Relaxed structures: Y2BiO2

Biaxial strain was applied to Y2BiO2 in the (001) plane. Positive strain is tensile. Indices refer to the conventional cell of the ordered crystal (I4/mmm). The atoms and the rest of the lattice relaxed, so that the only stress is the imposed one.

Y2BiO2 (I4/mmm), -0.75% biaxial strain in the (001) plane, relaxed in PBEsol:
{"group": "I4/mmm", "cell": {"a": 3.808, "c": 13.412}, "sites": [["Bi", "2a", 0, 0, 0], ["O", "4d", 0, 0.5, 0.25], ["Y", "4e", 0, 0, 0.3326]]}

Y2BiO2 (I4/mmm), +0.75% biaxial strain in the (001) plane, relaxed in PBEsol:
{"group": "I4/mmm", "cell": {"a": 3.866, "c": 13.284}, "sites": [["Bi", "2a", 0, 0, 0], ["O", "4d", 0, 0.5, 0.25], ["Y", "4e", 0, 0, 0.3314]]}

Y2BiO2 (I4/mmm), +1.5% biaxial strain in the (001) plane, relaxed in PBEsol:
{"group": "I4/mmm", "cell": {"a": 3.894, "c": 13.219}, "sites": [["Bi", "2a", 0, 0, 0], ["O", "4d", 0, 0.5, 0.25], ["Y", "4e", 0, 0, 0.3308]]}

Y2BiO2 (I4/mmm), +1.5% biaxial strain in the (001) plane, other dimensions held, relaxed in PBEsol:
{"group": "I4/mmm", "cell": {"a": 3.894, "c": 13.348}, "sites": [["Bi", "2a", 0, 0, 0], ["O", "4d", 0, 0.5, 0.25], ["Y", "4e", 0, 0, 0.3304]]}
